Relaxed structures from a DFT study of interstitial Mg in InSe (R3m)

They can include metastable forms and reference structures, such as a clean host or a free molecule. Learned potentials proposed many of the starting structures, and made any amorphous part.

A periodic cell (In24MgSe24, charge +2), relaxed in r2SCAN+rVV10:
49
Lattice="-8.0384 2.3205 -8.4174 -2.0096 -8.1217 -8.4174 -10.048 1.1602 8.4174" pbc="T T T"
In -10.025 -5.8 -14.075
Se -10.079 -3.465 -12.825
Se -6.05 -5.864 -9.81
Se -10.095 -5.823 -9.787
Se -8.091 -2.316 -9.813
Se -12.156 -2.255 -9.544
In -8.061 -4.658 -8.582
In -16.061 -4.693 -8.441
In -12.078 -4.702 -8.43
In -9.986 -1.116 -8.44
In -14.066 -1.159 -8.004
In -8.086 -4.677 -5.816
In -3.959 -4.675 -5.842
In -6.021 -1.099 -5.835
In -16.076 -4.643 -5.64
In -12.049 -4.638 -5.634
In -10.104 -1.13 -5.631
In -12.054 2.245 -5.636
In -14.075 -1.16 -5.258
Se -6.011 -5.726 -4.501
Se -7.952 -2.36 -4.496
Se -4.085 -2.37 -4.509
Se -14.063 -5.808 -4.366
Se -10.01 -5.783 -4.397
Se -6.023 1.113 -4.398
Se -16.169 -2.377 -4.262
Se -10.019 1.168 -4.344
Se -14.071 1.268 -4.251
Se -11.966 -2.374 -4.25
Mg -6.007 -3.476 -2.866
Se -11.994 -4.669 -1.367
Se -14.069 -1.164 -1.407
Se -16.063 2.378 -1.372
Se -10.066 -1.165 -1.326
Se -1.977 -1.149 -1.307
Se -12.058 2.305 -1.324
Se -7.905 -4.573 -1.154
Se -6.025 -1.276 -1.129
In -14.061 -3.512 -0.197
In -16.097 0.015 -0.19
In -12.101 -0.028 -0.067
In -12.015 -6.948 -0.026
In -10.073 -3.452 -0.02
In -8.111 0.015 -0.024
In -3.95 0.014 -0.021
In -11.993 0.034 2.739
In -10.046 -3.479 2.776
In -8.036 0.007 2.774
Se -10.046 -1.156 4.051

A periodic cell (In24MgSe24), relaxed in r2SCAN+rVV10:
49
Lattice="-8.0384 2.3205 -8.4174 -2.0096 -8.1217 -8.4174 -10.048 1.1602 8.4174" pbc="T T T"
In -9.992 -5.768 -14.084
Se -10.046 -3.436 -12.857
Se -6.142 -5.913 -9.738
Se -10.062 -5.81 -9.699
Se -8.196 -2.334 -9.712
Se -12.108 -2.337 -9.579
In -4.111 -4.728 -8.553
In -16.072 -4.69 -8.482
In -6.135 -1.191 -8.54
In -8.08 -4.653 -8.425
In -14.12 -1.24 -8.253
In -10.109 -1.275 -8.239
In -12.125 -5.336 -8.087
In -4.019 -4.68 -5.782
In -6.056 -1.127 -5.769
In -16.026 -4.674 -5.697
In -8.004 -4.61 -5.641
In -12.014 -4.375 -5.499
In -14.059 -1.154 -5.478
In -10.016 -1.123 -5.472
In -12.023 2.355 -5.484
Se -3.794 -2.194 -4.919
Se -14.021 -5.783 -4.413
Se -9.995 -5.748 -4.356
Se -16.148 -2.356 -4.398
Se -5.997 1.142 -4.422
Se -5.975 -5.711 -4.337
Se -7.939 -2.304 -4.337
Se -9.942 1.24 -4.314
Se -13.972 1.149 -4.195
Se -12.02 -2.14 -4.101
Mg -4.12 -2.424 -2.448
Se -14.333 -1.317 -1.503
Se -12.078 -4.671 -1.358
Se -10.063 -1.173 -1.373
Se -16.108 2.311 -1.363
Se -12.072 2.33 -1.369
Se -8.033 -4.642 -1.249
Se -6.043 -1.229 -1.149
Se -2.108 -1.214 -1.103
In -12.33 -0.146 -0.229
In -10.087 -3.461 -0.071
In -11.993 -6.933 -0.034
In -8.344 0.104 0.145
In -4.118 0.036 0.165
In -11.179 0.544 2.181
In -10.048 -3.417 2.707
In -7.872 0.004 2.87
Se -10.023 -1.104 3.959

A periodic cell (In24MgSe24, charge +1, atomic moments summing to 0.5 μB), relaxed in r2SCAN+rVV10:
49
Lattice="-8.0384 2.3205 -8.4174 -2.0096 -8.1217 -8.4174 -10.048 1.1602 8.4174" pbc="T T T"
In -10.058 -5.818 -14.076
Se -10.096 -3.479 -12.828
Se -6.053 -5.874 -9.783
Se -10.087 -5.823 -9.765
Se -8.115 -2.301 -9.773
Se -12.156 -2.28 -9.601
In -8.052 -4.65 -8.565
In -10.054 -1.06 -8.451
In -16.065 -4.678 -8.414
In -12.072 -4.69 -8.429
In -14.041 -1.147 -8.054
In -8.062 -4.666 -5.795
In -3.987 -4.676 -5.816
In -6.042 -1.123 -5.81
In -10.053 -1.123 -5.652
In -16.078 -4.657 -5.619
In -12.044 -4.631 -5.634
In -12.026 2.29 -5.648
In -14.079 -1.173 -5.306
Se -4.051 -2.343 -4.513
Se -14.046 -5.807 -4.363
Se -10 -5.783 -4.406
Se -6.02 -5.692 -4.442
Se -7.945 -2.383 -4.444
Se -6.042 1.102 -4.4
Se -16.17 -2.378 -4.271
Se -11.97 -2.351 -4.295
Se -14.052 1.239 -4.299
Se -10.037 1.158 -4.347
Mg -5.997 -3.472 -2.882
Se -14.068 -1.167 -1.368
Se -1.966 -1.12 -1.393
Se -11.999 -4.659 -1.338
Se -10.052 -1.171 -1.327
Se -12.064 2.316 -1.305
Se -16.06 2.369 -1.338
Se -7.923 -4.586 -1.164
Se -6.042 -1.28 -1.203
In -14.073 -3.521 -0.172
In -16.106 0.007 -0.165
In -12.073 -0.021 -0.063
In -10.061 -3.454 -0.007
In -8.086 0.005 -0.026
In -3.96 -0.048 -0.032
In -11.988 0.036 2.737
In -10.057 -3.482 2.789
In -8.027 0 2.772
Se -10.037 -1.153 4.051
In -10.036 1.162 8.381

A periodic cell (In24MgSe24), relaxed in r2SCAN+rVV10:
49
Lattice="-8.0384 2.3205 -8.4174 -2.0096 -8.1217 -8.4174 -10.048 1.1602 8.4174" pbc="T T T"
In -9.765 -5.831 -16.496
In -9.943 -5.924 -13.761
Se -9.963 -3.483 -12.784
Se -10.126 -5.792 -9.705
Se -6.031 -5.821 -9.704
Se -8.084 -2.405 -9.696
Se -12.057 -2.321 -9.666
In -12.22 -4.668 -8.451
In -8.086 -4.713 -8.426
In -4.001 -4.708 -8.44
In -6.058 -1.318 -8.424
In -16.501 -4.26 -8.322
In -10.039 -1.253 -8.348
In -17.978 -1.429 -5.802
In -12.153 -4.698 -5.67
In -3.948 -4.697 -5.659
In -7.943 -4.651 -5.634
In -15.725 -4.602 -5.623
In -14.077 -1.207 -5.625
In -10.048 -1.218 -5.574
In -5.963 -1.154 -5.632
In -12.012 2.293 -5.638
Se -10.028 -5.894 -4.472
Se -5.958 -5.828 -4.366
Se -3.958 -2.383 -4.396
Se -7.98 -2.339 -4.362
Se -14.036 1.151 -4.396
Se -12.073 -2.404 -4.347
Se -16.065 -2.255 -4.263
Se -10.091 1.095 -4.281
Se -5.792 1.113 -4.331
Se -13.782 -6.077 -4.099
Se -7.978 -4.454 -1.516
Se -16.135 2.139 -1.354
Se -14.056 -1.232 -1.293
Se -5.949 -1.166 -1.321
Se -10.132 -1.086 -1.327
Se -11.998 -4.787 -1.211
Se -12.333 2.477 -1.201
Se -1.838 -1.172 -1.051
In -9.973 -3.442 -0.138
In -8.027 -0.033 -0.148
In -12.146 0.135 -0.069
In -6.051 -3.481 -0.013
In -3.991 0 -0.001
In -7.945 -0.087 2.613
In -12.059 -0.021 2.694
Se -9.997 -1.246 3.844
Mg -9.9 0.813 5.533

A periodic cell (In24MgSe24), relaxed in r2SCAN+rVV10:
49
Lattice="-8.0384 2.3205 -8.4174 -2.0096 -8.1217 -8.4174 -10.048 1.1602 8.4174" pbc="T T T"
In -10.045 -5.765 -14.097
Se -9.952 -3.48 -12.795
Se -10.021 -5.79 -9.762
Se -12.124 -2.37 -9.762
Se -8.09 -2.336 -9.752
Se -5.961 -5.751 -9.582
In -16.082 -4.674 -8.552
In -12.131 -4.74 -8.561
In -10.116 -1.202 -8.499
In -6.114 -1.163 -8.46
In -8.078 -4.621 -8.418
In -3.979 -4.597 -8.1
In -16.088 -4.661 -5.78
In -12.089 -4.688 -5.787
In -14.129 -1.133 -5.803
In -6 -1.178 -5.667
In -9.989 -1.11 -5.71
In -8.063 -4.646 -5.634
In -4.043 -4.647 -5.359
Se -12.08 -2.311 -4.538
Se -10.118 -5.811 -4.439
Se -15.99 -2.399 -4.409
Se -8.039 -2.303 -4.403
Se -14.127 1.123 -4.441
Se -10.031 1.175 -4.404
Se -6.015 1.17 -4.446
Se -6.133 -5.865 -4.292
Se -14.093 -5.608 -4.326
Se -4.001 -2.259 -4.334
Mg -14.071 -3.434 -2.88
Se -9.865 -1.078 -1.686
Se -16.122 2.294 -1.35
Se -12.189 -4.612 -1.255
Se -8.194 -4.629 -1.319
Se -14.158 -1.27 -1.276
Se -2.043 -1.185 -1.323
Se -5.998 -1.134 -1.345
Se -12.111 2.118 -1.298
In -6.127 -3.491 -0.158
In -10.185 -3.211 -0.11
In -11.904 -0.354 -0.073
In -8.053 -0.008 -0.111
In -0.035 -0.047 -0.052
In -4.02 -0.032 -0.004
In -10.013 -3.403 2.669
In -8.109 -0.021 2.695
In -12.042 0.077 2.697
In -4.048 -0.013 2.779
Se -10.082 -1.149 4.014

A periodic cell (In64MgSe64), relaxed in r2SCAN+rVV10:
129
Lattice="-16.0767 0 0 -8.0384 -13.9229 0 -8.0384 -4.641 16.8348" pbc="T T T"
In -24.029 -13.883 0.027
In -14.081 -10.46 0.015
In -10.068 -10.452 0.016
In -16.091 -6.97 0.008
In -12.085 -6.979 0.026
In -8.065 -6.982 0.031
In -14.077 -3.5 0.007
In -10.074 -3.508 0.026
In -16.196 -13.886 0.055
In -20.101 -7.089 0.058
In -12.07 -13.852 0.203
In -18.014 -3.542 0.197
In -6.128 -3.549 0.212
In -24.134 -13.941 2.825
In -20.108 -13.937 2.773
In -22.115 -10.454 2.787
In -18.108 -10.468 2.782
In -14.103 -10.474 2.799
In -10.072 -10.459 2.807
In -16.105 -6.99 2.792
In -12.091 -6.989 2.809
In -8.062 -6.978 2.824
In -14.087 -3.507 2.798
In -10.071 -3.504 2.818
In -16.095 -13.955 2.856
In -20.113 -6.978 2.857
In -12.082 -13.929 2.974
In -18.083 -3.513 2.967
In -6.069 -3.513 2.984
Se -20.115 -11.626 4.053
Se -16.111 -11.625 4.075
Se -12.085 -11.573 4.125
Se -8.048 -11.615 4.06
Se -18.101 -8.16 4.072
Se -14.111 -8.158 4.056
Se -10.073 -8.145 4.074
Se -6.052 -8.149 4.081
Se -16.05 -4.697 4.124
Se -12.085 -4.664 4.07
Se -8.104 -4.684 4.146
Se -14.075 -1.178 4.053
Se -10.085 -1.18 4.077
Se -20.108 -4.687 4.172
Se -6.073 -1.17 4.181
Se -1.995 -1.163 4.157
Se -12.267 -7.12 6.905
Se -14.169 -10.585 7.127
Se -10.048 -10.497 7.119
Se -16.186 -7.04 7.106
Se -8.055 -6.997 7.121
Se -14.096 -3.486 7.123
Se -10.09 -3.522 7.097
Se -24.131 -13.95 7.181
Se -20.115 -13.958 7.2
Se -12.091 -13.963 7.217
Se -22.125 -10.481 7.177
Se -18.128 -10.536 7.203
Se -20.122 -7.012 7.156
Se -18.11 -3.517 7.2
Se -16.111 -14.13 7.26
Se -6.052 -3.53 7.256
In -12.137 -9.364 8.275
In -10.308 -5.967 8.346
In -14.137 -5.867 8.274
In -10.066 -12.781 8.442
In -20.12 -9.311 8.443
In -16.114 -9.342 8.413
In -8.069 -9.273 8.409
In -18.136 -5.86 8.441
In -16.082 -2.352 8.44
In -12.043 -2.394 8.417
In -18.063 -12.871 8.47
In -14.162 -12.874 8.468
In -22.116 -12.789 8.455
In -6.095 -5.873 8.486
In -20.119 -2.362 8.488
In -8.13 -2.645 8.657
In -8.987 -5.13 10.649
In -12.043 -9.31 11.051
In -14.097 -5.773 11.053
In -20.018 -16.276 11.212
In -24.091 -16.24 11.227
In -26.113 -12.744 11.228
In -22.087 -12.748 11.239
In -20.099 -9.251 11.234
In -16.071 -9.272 11.205
In -24.116 -9.204 11.198
In -18.058 -5.809 11.235
In -28.117 -16.23 11.268
In -18.068 -12.753 11.265
In -14.062 -12.712 11.259
In -22.019 -5.816 11.269
In -16.055 -15.999 11.395
Se -11.823 -6.819 11.899
Se -10.07 -10.394 12.444
Se -14.036 -3.525 12.445
Se -18.048 -17.356 12.547
Se -24.109 -13.919 12.5
Se -20.095 -13.941 12.499
Se -12.041 -13.893 12.514
Se -22.121 -10.421 12.485
Se -18.083 -10.408 12.498
Se -14.012 -10.35 12.475
Se -16 -6.949 12.47
Se -8.009 -6.941 12.5
Se -18.05 -3.486 12.507
Se -5.999 -3.462 12.525
Se -19.999 -6.976 12.579
Se -16.044 -13.691 12.702
Mg -12.093 -6.988 14.336
Se -22.121 -5.829 15.542
Se -28.144 -16.255 15.55
Se -24.119 -16.268 15.553
Se -20.112 -16.294 15.594
Se -16.098 -16.248 15.558
Se -26.136 -12.771 15.551
Se -22.126 -12.784 15.578
Se -18.113 -12.773 15.587
Se -14.083 -12.758 15.571
Se -24.155 -9.277 15.576
Se -20.112 -9.307 15.574
Se -16.072 -9.289 15.601
Se -18.095 -5.836 15.557
Se -12.076 -9.237 15.725
Se -14.034 -5.854 15.725
Se -10.119 -5.85 15.712
In -26.138 -15.1 16.827
In -14.073 -15.095 16.831
In -20.113 -4.654 16.818

A periodic cell (In64MgSe64, charge +1, atomic moments summing to 0.6 μB), relaxed in r2SCAN+rVV10:
129
Lattice="-16.0767 0 0 -8.0384 -13.9229 0 -8.0384 -4.641 16.8348" pbc="T T T"
In -12.006 -13.899 0
In -6.031 -3.485 0.356
In -18.078 -10.444 2.74
In -14.058 -10.438 2.748
In -10.04 -10.443 2.738
In -14.058 -3.477 2.734
In -24.108 -13.922 2.756
In -20.082 -13.927 2.757
In -16.085 -13.919 2.786
In -12.029 -13.923 2.793
In -22.099 -10.441 2.757
In -20.093 -6.976 2.787
In -16.063 -6.965 2.752
In -12.051 -6.962 2.752
In -8.022 -6.976 2.791
In -18.078 -3.469 2.784
In -10.039 -3.471 2.783
In -6.015 -3.477 3.101
Se -20.087 -11.604 4.016
Se -16.07 -11.589 4.025
Se -12.049 -11.589 4.025
Se -8.034 -11.602 4.018
Se -18.067 -8.133 4.023
Se -14.057 -8.124 4.025
Se -10.051 -8.133 4.024
Se -16.059 -4.642 4.015
Se -12.06 -4.64 4.017
Se -14.059 -1.164 4.016
Se -14.062 -14.994 4.122
Se -6.017 -8.138 4.062
Se -20.013 -4.69 4.125
Se -8.098 -4.683 4.122
Se -10.048 -1.162 4.06
Se -1.985 -1.161 4.063
Se -24.102 -13.912 7.117
Se -20.093 -13.91 7.12
Se -16.075 -13.917 7.123
Se -12.049 -13.909 7.118
Se -18.112 -10.454 7.076
Se -14.063 -10.454 7.061
Se -10.006 -10.456 7.077
Se -22.097 -10.439 7.115
Se -20.107 -6.968 7.106
Se -8.031 -6.966 7.114
Se -16.101 -6.935 7.052
Se -12.036 -6.94 7.053
Se -18.076 -3.451 7.097
Se -10.046 -3.459 7.11
Se -6.022 -3.474 7.131
Se -14.059 -3.436 7.078
In -16.088 -9.271 8.267
In -12.033 -9.278 8.268
In -14.066 -5.78 8.272
In -24.106 -16.23 8.382
In -20.089 -16.227 8.386
In -16.076 -16.235 8.394
In -12.041 -16.23 8.388
In -22.098 -12.751 8.396
In -18.083 -12.753 8.391
In -10.034 -12.756 8.388
In -14.061 -12.75 8.375
In -24.101 -9.281 8.387
In -20.091 -9.278 8.387
In -18.1 -5.777 8.357
In -10.041 -5.787 8.368
In -6.026 -5.804 8.392
In -16.129 -9.304 11.037
In -11.99 -9.308 11.039
In -14.061 -5.743 11.046
In -28.121 -16.241 11.181
In -24.1 -16.238 11.174
In -20.089 -16.234 11.178
In -16.072 -16.242 11.185
In -26.105 -12.758 11.179
In -22.091 -12.761 11.186
In -18.086 -12.758 11.182
In -14.053 -12.845 11.171
In -24.1 -9.283 11.179
In -20.088 -9.284 11.178
In -22.099 -5.807 11.182
In -18.131 -5.774 11.161
In -9.984 -5.778 11.174
Se -14.062 -10.379 12.338
Se -18.055 -10.426 12.446
Se -10.06 -10.427 12.444
Se -15.993 -7.008 12.377
Se -12.126 -7.007 12.377
Se -14.057 -3.507 12.441
Se -6.019 -3.482 12.448
Se -24.106 -13.926 12.458
Se -20.082 -13.926 12.467
Se -16.077 -13.919 12.467
Se -12.034 -13.919 12.471
Se -22.095 -10.438 12.461
Se -20.09 -6.967 12.462
Se -8.027 -6.969 12.471
Se -18.07 -3.477 12.458
Se -10.047 -3.479 12.462
Mg -14.057 -8.132 13.945
Se -24.103 -16.259 15.516
Se -20.099 -16.253 15.518
Se -28.128 -16.243 15.518
Se -16.073 -16.246 15.515
Se -26.13 -12.752 15.522
Se -22.102 -12.761 15.524
Se -18.077 -12.752 15.52
Se -14.068 -12.772 15.53
Se -24.125 -9.282 15.521
Se -20.075 -9.284 15.517
Se -22.103 -5.8 15.515
Se -18.087 -5.796 15.52
Se -10.046 -5.795 15.521
Se -15.976 -9.229 15.657
Se -12.151 -9.224 15.667
Se -14.059 -5.917 15.673
In -24.158 -18.547 16.828
In -30.141 -15.106 16.803
In -26.116 -15.084 16.785
In -22.102 -15.081 16.798
In -18.082 -15.082 16.783
In -28.142 -11.654 16.829
In -16.069 -11.651 16.832
In -24.112 -11.602 16.803
In -20.092 -11.602 16.802
In -26.079 -8.081 16.825
In -22.097 -8.12 16.78
In -18.12 -8.085 16.823
In -24.097 -4.633 16.8
In -20.108 -4.632 16.802

A periodic cell (In64MgSe64, charge +2), relaxed in r2SCAN+rVV10:
129
Lattice="-16.0767 0 0 -8.0384 -13.9229 0 -8.0384 -4.641 16.8348" pbc="T T T"
In -6.031 -3.485 0.372
In -24.114 -13.924 2.749
In -18.095 -10.448 2.742
In -10.044 -10.447 2.738
In -14.067 -3.478 2.738
In -20.102 -13.923 2.753
In -16.083 -13.927 2.778
In -12.054 -13.928 2.775
In -22.107 -10.45 2.753
In -14.068 -10.443 2.752
In -20.1 -6.967 2.779
In -16.077 -6.965 2.752
In -12.06 -6.965 2.753
In -8.038 -6.965 2.779
In -18.088 -3.478 2.776
In -10.051 -3.481 2.779
In -6.031 -3.483 3.117
Se -20.098 -11.606 4.021
Se -16.085 -11.599 4.017
Se -12.052 -11.602 4.014
Se -8.042 -11.606 4.016
Se -18.085 -8.133 4.018
Se -14.069 -8.124 4.024
Se -10.052 -8.133 4.018
Se -6.032 -8.13 4.036
Se -16.071 -4.639 4.014
Se -12.067 -4.642 4.018
Se -14.07 -1.164 4.016
Se -10.055 -1.161 4.036
Se -2.006 -1.16 4.036
Se -14.069 -14.999 4.125
Se -20.022 -4.687 4.126
Se -8.115 -4.687 4.129
Se -18.123 -10.47 7.049
Se -14.07 -10.473 7.032
Se -10.017 -10.469 7.049
Se -16.099 -6.957 7.033
Se -12.04 -6.957 7.031
Se -14.069 -3.449 7.05
Se -24.117 -13.93 7.093
Se -20.099 -13.928 7.094
Se -16.084 -13.93 7.122
Se -12.054 -13.931 7.121
Se -22.106 -10.452 7.093
Se -20.1 -6.974 7.122
Se -8.039 -6.974 7.121
Se -18.085 -3.483 7.122
Se -10.055 -3.484 7.122
Se -6.032 -3.489 7.12
In -16.096 -9.299 8.238
In -12.044 -9.299 8.238
In -14.069 -5.789 8.238
In -22.108 -12.77 8.365
In -18.102 -12.764 8.369
In -14.069 -12.757 8.356
In -10.035 -12.764 8.368
In -20.1 -9.305 8.369
In -8.037 -9.306 8.368
In -18.077 -5.815 8.356
In -10.062 -5.816 8.355
In -6.031 -5.811 8.388
In -16.066 -2.317 8.369
In -12.072 -2.317 8.369
In -8.042 -2.328 8.388
In -4.02 -2.328 8.388
In -16.139 -9.322 11.005
In -11.994 -9.325 11.005
In -14.068 -5.733 11.005
In -28.139 -16.251 11.172
In -16.072 -16.251 11.172
In -24.11 -16.238 11.153
In -20.101 -16.239 11.154
In -26.113 -12.768 11.152
In -22.103 -12.766 11.151
In -18.098 -12.768 11.154
In -14.067 -12.848 11.151
In -24.11 -9.296 11.152
In -20.102 -9.296 11.154
In -22.105 -5.8 11.172
In -18.156 -5.765 11.151
In -9.978 -5.766 11.151
Se -14.067 -10.371 12.33
Se -16.011 -7.005 12.331
Se -12.126 -7.006 12.329
Se -24.112 -13.926 12.434
Se -20.098 -13.928 12.436
Se -16.086 -13.922 12.445
Se -12.048 -13.921 12.446
Se -22.107 -10.449 12.436
Se -18.062 -10.434 12.418
Se -10.072 -10.435 12.419
Se -20.095 -6.978 12.445
Se -8.04 -6.978 12.445
Se -18.076 -3.481 12.447
Se -14.068 -3.514 12.419
Se -10.059 -3.482 12.446
Se -6.029 -3.486 12.452
Mg -14.066 -8.125 13.948
Se -24.108 -16.262 15.527
Se -20.108 -16.258 15.522
Se -28.136 -16.247 15.522
Se -16.077 -16.248 15.517
Se -26.135 -12.75 15.527
Se -22.107 -12.767 15.525
Se -18.081 -12.752 15.527
Se -14.069 -12.78 15.508
Se -24.132 -9.29 15.523
Se -20.082 -9.287 15.527
Se -22.107 -5.804 15.517
Se -18.1 -5.798 15.508
Se -10.041 -5.8 15.508
Se -15.98 -9.229 15.664
Se -12.16 -9.227 15.663
Se -14.068 -5.922 15.663
In -24.178 -18.556 16.822
In -20.037 -18.552 16.819
In -26.126 -15.086 16.793
In -22.107 -15.082 16.807
In -18.086 -15.089 16.789
In -14.069 -15.104 16.803
In -28.157 -11.665 16.823
In -16.058 -11.666 16.823
In -24.112 -11.609 16.807
In -20.102 -11.608 16.807
In -26.083 -8.08 16.82
In -22.108 -8.123 16.789
In -18.129 -8.077 16.823
In -20.114 -4.636 16.803
In -8.024 -4.636 16.799

A periodic cell (In64MgSe64), relaxed in r2SCAN+rVV10:
129
Lattice="-16.0767 0 0 -8.0384 -13.9229 0 -8.0384 -4.641 16.8348" pbc="T T T"
In -24.029 -13.877 0.026
In -22.114 -10.468 0.001
In -14.079 -10.461 0.012
In -10.07 -10.452 0.017
In -16.085 -6.975 0.013
In -12.089 -6.984 0.038
In -8.068 -6.985 0.038
In -14.083 -3.5 0.014
In -10.08 -3.507 0.037
In -16.196 -13.875 0.06
In -20.105 -7.102 0.066
In -12.068 -13.832 0.204
In -18.01 -3.54 0.204
In -6.131 -3.546 0.218
In -24.128 -13.939 2.821
In -20.107 -13.938 2.784
In -22.108 -10.464 2.786
In -18.106 -10.473 2.783
In -14.097 -10.475 2.798
In -10.072 -10.458 2.805
In -16.104 -6.996 2.796
In -12.087 -6.987 2.821
In -8.063 -6.984 2.825
In -14.081 -3.505 2.804
In -10.072 -3.505 2.827
In -16.099 -13.945 2.855
In -20.115 -6.981 2.857
In -12.08 -13.917 2.972
In -18.084 -3.515 2.97
In -6.074 -3.515 2.985
Se -20.11 -11.626 4.06
Se -16.107 -11.619 4.082
Se -12.079 -11.565 4.13
Se -8.049 -11.613 4.057
Se -18.105 -8.164 4.072
Se -14.108 -8.162 4.057
Se -6.051 -8.156 4.078
Se -10.072 -8.147 4.08
Se -16.047 -4.697 4.122
Se -12.084 -4.661 4.085
Se -8.107 -4.691 4.149
Se -14.076 -1.175 4.059
Se -10.081 -1.178 4.082
Se -1.994 -1.159 4.148
Se -4.038 -4.687 4.171
Se -6.074 -1.164 4.169
Se -12.263 -7.106 6.87
Se -14.169 -10.574 7.125
Se -10.036 -10.487 7.119
Se -16.19 -7.023 7.12
Se -8.058 -6.989 7.113
Se -14.079 -3.479 7.13
Se -10.079 -3.538 7.123
Se -16.128 -14.081 7.237
Se -20.11 -13.952 7.194
Se -12.086 -13.955 7.214
Se -24.123 -13.945 7.18
Se -22.121 -10.477 7.176
Se -18.123 -10.517 7.193
Se -20.147 -7.011 7.16
Se -18.109 -3.513 7.204
Se -6.056 -3.522 7.251
In -12.129 -9.344 8.26
In -14.119 -5.865 8.268
In -10.06 -12.776 8.436
In -20.119 -9.31 8.446
In -16.112 -9.332 8.413
In -8.06 -9.265 8.408
In -10.319 -6.001 8.357
In -18.162 -5.859 8.439
In -16.078 -2.35 8.436
In -12.034 -2.381 8.425
In -14.165 -12.867 8.46
In -22.11 -12.786 8.453
In -18.074 -12.846 8.471
In -6.118 -5.86 8.496
In -20.122 -2.356 8.483
In -8.124 -2.581 8.624
In -9.014 -5.162 10.67
In -12.027 -9.292 11.036
In -14.067 -5.779 11.043
In -20.02 -16.277 11.215
In -24.094 -16.245 11.218
In -26.114 -12.755 11.22
In -22.093 -12.758 11.232
In -14.068 -12.733 11.247
In -20.105 -9.271 11.238
In -16.068 -9.283 11.199
In -24.113 -9.211 11.197
In -18.074 -5.82 11.226
In -28.127 -16.241 11.258
In -18.084 -12.759 11.264
In -22.022 -5.827 11.284
In -16.044 -16.05 11.374
Se -11.797 -6.809 11.925
Se -13.998 -10.362 12.446
Se -10.072 -10.402 12.431
Se -15.994 -6.944 12.437
Se -14.038 -3.527 12.431
Se -24.111 -13.926 12.495
Se -20.105 -13.942 12.5
Se -12.046 -13.902 12.502
Se -22.127 -10.438 12.488
Se -18.079 -10.416 12.496
Se -8.011 -6.961 12.511
Se -18.057 -3.491 12.489
Se -5.996 -3.471 12.532
Se -18.056 -17.354 12.552
Se -20.004 -6.995 12.578
Se -16.056 -13.737 12.67
Mg -12.092 -6.988 14.355
Se -22.121 -5.825 15.548
Se -28.143 -16.252 15.551
Se -24.119 -16.264 15.552
Se -20.106 -16.286 15.58
Se -16.101 -16.246 15.554
Se -26.134 -12.767 15.558
Se -22.124 -12.783 15.576
Se -18.113 -12.771 15.594
Se -14.086 -12.766 15.581
Se -24.156 -9.281 15.585
Se -20.115 -9.306 15.589
Se -16.072 -9.286 15.615
Se -18.094 -5.83 15.576
Se -12.072 -9.241 15.735
Se -14.032 -5.847 15.735
Se -10.117 -5.845 15.726
In -26.135 -15.101 16.827
In -20.118 -4.647 16.828

A periodic cell (In24MgSe24, charge +2), relaxed in r2SCAN+rVV10:
49
Lattice="-8.0384 2.3205 -8.4174 -2.0096 -8.1217 -8.4174 -10.048 1.1602 8.4174" pbc="T T T"
In -10.03 -5.803 -14.007
Se -10.056 -3.47 -12.771
Se -6.076 -5.863 -9.732
Se -10.053 -5.799 -9.691
Se -8.113 -2.331 -9.737
Se -12.059 -2.259 -9.541
In -16.083 -4.657 -8.436
In -12.081 -4.742 -8.38
In -19.971 -4.574 -8.391
In -8.029 -4.635 -8.426
In -14.159 -1.22 -8.217
In -9.96 -1.222 -8.22
In -4.025 -4.862 -5.777
In -6.208 -1.065 -5.781
In -16.083 -4.654 -5.643
In -12.051 -4.608 -5.581
In -8.005 -4.62 -5.636
In -14.099 -1.182 -5.455
In -10.033 -1.171 -5.452
In -12.063 2.329 -5.448
Se -3.996 -2.317 -4.886
Se -14.067 -5.817 -4.362
Se -10.017 -5.78 -4.371
Se -6.007 -5.743 -4.299
Se -16.145 -2.364 -4.309
Se -12.057 -2.339 -4.253
Se -7.965 -2.334 -4.294
Se -6.012 1.129 -4.349
Se -10.002 1.181 -4.275
Se -14.088 1.16 -4.249
Mg -4.031 -2.298 -2.395
Se -12.027 -4.665 -1.35
Se -10.004 -1.181 -1.352
Se -16.082 2.35 -1.355
Se -8.018 -4.632 -1.251
Se -14.083 -1.18 -1.286
Se -12.058 2.365 -1.343
Se -5.981 -1.189 -1.103
Se -2.056 -1.184 -1.096
In -14.074 -3.55 -0.122
In -16.131 0.018 -0.127
In -12.031 0.01 -0.142
In -10.058 -3.474 -0.022
In -8.149 0.044 0.045
In -4.024 0.106 0.205
In -11.857 0.115 2.621
In -10.058 -3.479 2.771
In -8.011 -0.004 2.843
Se -10.058 -1.157 4.057

A periodic cell (In24MgSe24), relaxed in r2SCAN+rVV10:
49
Lattice="-8.0384 2.3205 -8.4174 -2.0096 -8.1217 -8.4174 -10.048 1.1602 8.4174" pbc="T T T"
In -10.024 -5.753 -14.052
Se -9.945 -3.455 -12.726
Se -7.802 -2.468 -9.904
Se -11.946 -2.31 -9.723
Se -10.019 -5.786 -9.626
Se -5.968 -5.812 -9.552
In -16.105 -4.716 -8.579
In -12.051 -4.573 -8.407
In -8.037 -4.61 -8.353
In -8.039 2.304 -8.422
In -9.926 -1.242 -8.294
In -6.14 -1.132 -8.325
In -3.936 -4.735 -8.213
In -13.288 -0.807 -5.99
In -16.07 -4.78 -5.816
In -12.109 -4.585 -5.609
In -8.106 -4.505 -5.575
In -3.992 -4.634 -5.456
In -6.168 -1.133 -5.543
In -10.351 -0.944 -5.51
In -12.026 2.437 -5.482
Se -15.855 -2.234 -5.061
Se -14.113 -5.825 -4.384
Se -10.082 -5.818 -4.418
Se -4.047 -2.248 -4.372
Se -5.992 1.228 -4.363
Se -6.09 -5.66 -4.271
Se -8.218 -2.203 -4.31
Se -14.051 1.171 -4.342
Se -9.974 1.369 -4.199
Se -12.21 -2.452 -4.119
Mg -15.789 -2.448 -2.572
Se -8.147 -4.707 -1.396
Se -12.128 -4.671 -1.301
Se -10.004 -1.138 -1.348
Se -5.956 -1.105 -1.335
Se -16.145 2.246 -1.342
Se -11.996 2.33 -1.346
Se -2 -1.218 -1.22
Se -14.055 -1.184 -1.041
In -6.061 -3.535 -0.183
In -10.093 -3.484 -0.115
In -7.976 -0.031 -0.03
In -11.895 0.079 -0.004
In -3.98 -0.25 0.169
In -10.113 -3.433 2.655
In -7.999 -0.03 2.749
In -12.052 -0.005 2.774
Se -10.034 -1.177 4.014
